Relaxed structures: Pt5S4Se5Te

One point defect at a time was put into Pt5S4Se5Te: Se-on-S antisite (site 2 of 4); Pt vacancy (site 2 of 5); Pt vacancy (site 4 of 5). The perfect cell has 45 atoms. Its lattice was held, and the atoms relaxed.

Pt5S4Se5Te (P3m1), relaxed in r2SCAN+D3(BJ):
{"group": "P3m1", "cell": {"a": 3.684, "c": 25.968}, "sites": [["Pt", "1b", "1/3", "2/3", 0.2049], ["Pt", "1b", "1/3", "2/3", 0.3981], ["Pt", "1b", "1/3", "2/3", 0.6057], ["Pt", "1b", "1/3", "2/3", 0.7987], ["Pt", "1b", "1/3", "2/3", 0.9906], ["S", "1a", 0, 0, 0.2495], ["S", "1a", 0, 0, 0.8433], ["S", "1c", "2/3", "1/3", 0.1603], ["S", "1c", "2/3", "1/3", 0.7541], ["Se", "1a", 0, 0, 0.449], ["Se", "1a", 0, 0, 0.6563], ["Se", "1c", "2/3", "1/3", 0.3474], ["Se", "1c", "2/3", "1/3", 0.5548], ["Se", "1c", "2/3", "1/3", 0.9382], ["Te", "1a", 0, 0, 0.049]]}

Pt5S4Se5Te (P3m1), relaxed in rVV10:
{"group": "P3m1", "cell": {"a": 3.774, "c": 25.617}, "sites": [["Pt", "1c", "2/3", "1/3", 0.0078], ["Pt", "1c", "2/3", "1/3", 0.2013], ["Pt", "1c", "2/3", "1/3", 0.3954], ["Pt", "1c", "2/3", "1/3", 0.6015], ["Pt", "1c", "2/3", "1/3", 0.7961], ["S", "1a", 0, 0, 0.1554], ["S", "1a", 0, 0, 0.7499], ["S", "1b", "1/3", "2/3", 0.2472], ["S", "1b", "1/3", "2/3", 0.8419], ["Se", "1a", 0, 0, 0.3431], ["Se", "1a", 0, 0, 0.549], ["Se", "1b", "1/3", "2/3", 0.0619], ["Se", "1b", "1/3", "2/3", 0.4478], ["Se", "1b", "1/3", "2/3", 0.6539], ["Te", "1a", 0, 0, 0.9478]]}

A neutral Se-on-S antisite (site 2 of 4) in Pt5S4Se5Te (P3m1), 45-atom cell, relaxed in r2SCAN+D3(BJ):
{"group": "P31m", "cell": {"a": 6.381, "c": 25.968}, "sites": [["Pt", "3c", 0, 0.6629, 0.1988], ["Pt", "3c", 0, 0.6666, 0.008], ["Pt", "3c", 0, 0.6667, 0.7956], ["Pt", "3c", 0, 0.6667, 0.603], ["Pt", "3c", 0, 0.6671, 0.3961], ["S", "1a", 0, 0, 0.8401], ["S", "2b", "1/3", "2/3", 0.2434], ["S", "2b", "1/3", "2/3", 0.8401], ["S", "3c", 0, 0.3293, 0.154], ["S", "3c", 0, 0.3333, 0.7509], ["Se", "1a", 0, 0, 0.0603], ["Se", "1a", 0, 0, 0.2486], ["Se", "1a", 0, 0, 0.4472], ["Se", "1a", 0, 0, 0.6537], ["Se", "2b", "1/3", "2/3", 0.0604], ["Se", "2b", "1/3", "2/3", 0.4469], ["Se", "2b", "1/3", "2/3", 0.6536], ["Se", "3c", 0, 0.3333, 0.5521], ["Se", "3c", 0, 0.334, 0.3454], ["Te", "3c", 0, 0.3331, 0.9497]]}

A neutral Se-on-S antisite (site 2 of 4) in Pt5S4Se5Te (P3m1), 45-atom cell, relaxed in rVV10:
{"group": "P31m", "cell": {"a": 6.536, "c": 25.617}, "sites": [["Pt", "3c", 0, 0.6626, 0.1994], ["Pt", "3c", 0, 0.6665, 0.0066], ["Pt", "3c", 0, 0.6666, 0.7962], ["Pt", "3c", 0, 0.6667, 0.6022], ["Pt", "3c", 0, 0.6672, 0.3972], ["S", "1a", 0, 0, 0.842], ["S", "2b", "1/3", "2/3", 0.2453], ["S", "2b", "1/3", "2/3", 0.842], ["S", "3c", 0, 0.3288, 0.1532], ["S", "3c", 0, 0.3333, 0.7501], ["Se", "1a", 0, 0, 0.0605], ["Se", "1a", 0, 0, 0.2507], ["Se", "1a", 0, 0, 0.4498], ["Se", "1a", 0, 0, 0.6546], ["Se", "2b", "1/3", "2/3", 0.0606], ["Se", "2b", "1/3", "2/3", 0.4495], ["Se", "2b", "1/3", "2/3", 0.6546], ["Se", "3c", 0, 0.3333, 0.5498], ["Se", "3c", 0, 0.3339, 0.3448], ["Te", "3c", 0, 0.3331, 0.9466]]}

A neutral Pt vacancy (site 2 of 5) in Pt5S4Se5Te (P3m1), 45-atom cell, relaxed in r2SCAN+D3(BJ):
{"group": "P31m", "cell": {"a": 6.381, "c": 25.968}, "sites": [["Pt", "1a", 0, 0, 0.0223], ["Pt", "1a", 0, 0, 0.3847], ["Pt", "1a", 0, 0, 0.5958], ["Pt", "1a", 0, 0, 0.7975], ["Pt", "2b", "1/3", "2/3", 0.0215], ["Pt", "2b", "1/3", "2/3", 0.2034], ["Pt", "2b", "1/3", "2/3", 0.3839], ["Pt", "2b", "1/3", "2/3", 0.5957], ["Pt", "2b", "1/3", "2/3", 0.7975], ["S", "3c", 0, 0.3334, 0.8423], ["S", "3c", 0, 0.357, 0.2502], ["S", "3c", 0, 0.642, 0.1564], ["S", "3c", 0, 0.6667, 0.7528], ["Se", "3c", 0, 0.3334, 0.6467], ["Se", "3c", 0, 0.3347, 0.435], ["Se", "3c", 0, 0.3359, 0.0745], ["Se", "3c", 0, 0.6664, 0.3332], ["Se", "3c", 0, 0.6668, 0.5447], ["Te", "3c", 0, 0.6675, 0.9623]]}

A neutral Pt vacancy (site 2 of 5) in Pt5S4Se5Te (P3m1), 45-atom cell, relaxed in rVV10:
{"group": "P31m", "cell": {"a": 6.536, "c": 25.617}, "sites": [["Pt", "1a", 0, 0, 0.015], ["Pt", "1a", 0, 0, 0.3906], ["Pt", "1a", 0, 0, 0.5983], ["Pt", "1a", 0, 0, 0.7971], ["Pt", "2b", "1/3", "2/3", 0.0139], ["Pt", "2b", "1/3", "2/3", 0.2027], ["Pt", "2b", "1/3", "2/3", 0.39], ["Pt", "2b", "1/3", "2/3", 0.5982], ["Pt", "2b", "1/3", "2/3", 0.7972], ["S", "3c", 0, 0.3336, 0.8433], ["S", "3c", 0, 0.3579, 0.2509], ["S", "3c", 0, 0.6402, 0.1541], ["S", "3c", 0, 0.6669, 0.7511], ["Se", "3c", 0, 0.3333, 0.6507], ["Se", "3c", 0, 0.3345, 0.4425], ["Se", "3c", 0, 0.3363, 0.069], ["Se", "3c", 0, 0.6661, 0.3372], ["Se", "3c", 0, 0.6666, 0.5456], ["Te", "3c", 0, 0.6678, 0.9535]]}

A neutral Pt vacancy (site 4 of 5) in Pt5S4Se5Te (P3m1), 45-atom cell, relaxed in r2SCAN+D3(BJ):
44
Lattice="0 6.3814 0 -5.5265 -3.1907 0 0 0 25.9679" pbc="T T T"
Pt -1.843 -1.056 0.15
Pt -3.685 2.134 0.15
Pt -0.001 2.134 0.154
Se -3.684 -2.12 1.519
Se -1.844 1.07 1.519
Se -0.001 4.263 1.519
S -3.686 0.009 4.188
S -0.001 0.009 4.188
S -1.843 3.2 4.188
Pt -1.843 -1.054 5.35
Pt -3.685 2.136 5.35
Pt -0.001 2.136 5.349
S -3.686 -2.118 6.514
S -1.843 1.073 6.514
S -0.001 4.263 6.514
Se -3.687 0.004 9.254
Se -0.001 0.007 9.254
Se -1.842 3.195 9.254
Pt -1.843 -1.058 10.578
Pt -3.685 2.132 10.578
Pt -0.001 2.132 10.575
Se -1.856 1.061 11.907
Se -3.672 4.252 11.907
Se -0.001 4.274 11.907
Se -3.656 0.018 14.252
Se -1.873 3.208 14.252
Se -0.001 6.348 14.252
Pt -1.843 -1.063 15.578
Pt -3.686 2.128 15.578
Se -1.886 1.039 16.9
Se -3.642 4.23 16.9
Se -0.001 4.303 16.9
S -3.672 0.007 19.141
S -1.856 3.198 19.141
S -0.001 6.367 19.142
Pt -1.843 -1.064 20.314
Pt -3.685 2.126 20.314
Pt -0.001 2.126 20.333
S -1.847 1.061 21.475
S -3.682 4.251 21.475
S -0.001 4.257 21.475
Te -3.687 0.007 24.594
Te -0.001 0.009 24.594
Te -1.842 3.197 24.594

A neutral Pt vacancy (site 4 of 5) in Pt5S4Se5Te (P3m1), 45-atom cell, relaxed in rVV10:
44
Lattice="0 6.5363 0 -5.6606 -3.2682 0 0 0 25.6166" pbc="T T T"
Pt -1.888 -1.084 0.143
Pt -3.775 2.184 0.143
Pt -0.001 2.184 0.148
Se -3.774 -2.174 1.532
Se -1.889 1.094 1.532
Se -0.001 4.364 1.532
S -3.775 0.003 4.035
S -0.001 0.004 4.035
S -1.887 3.271 4.035
Pt -1.888 -1.086 5.214
Pt -3.775 2.182 5.214
Pt -0.001 2.182 5.213
S -3.774 -2.176 6.396
S -1.888 1.092 6.396
S -0.001 4.361 6.396
Se -3.776 0.001 8.951
Se -0.001 0.004 8.951
Se -1.887 3.27 8.951
Pt -1.888 -1.087 10.293
Pt -3.775 2.181 10.293
Pt -0.001 2.181 10.293
Se -1.904 1.083 11.656
Se -3.759 4.351 11.656
Se -0.001 4.377 11.656
Se -3.747 0.021 14.041
Se -1.916 3.289 14.041
Se -0.001 6.511 14.044
Pt -1.888 -1.085 15.392
Pt -3.775 2.183 15.392
Se -1.929 1.071 16.738
Se -3.734 4.339 16.738
Se -0.001 4.411 16.74
S -3.758 0.017 19.028
S -1.905 3.285 19.028
S -0.001 6.523 19.027
Pt -1.888 -1.083 20.229
Pt -3.775 2.186 20.229
Pt -0.001 2.185 20.243
S -3.773 -2.173 21.398
S -1.89 1.095 21.398
S -0.001 4.366 21.399
Te -3.776 0.004 24.215
Te -0.001 0.006 24.215
Te -1.887 3.273 24.215
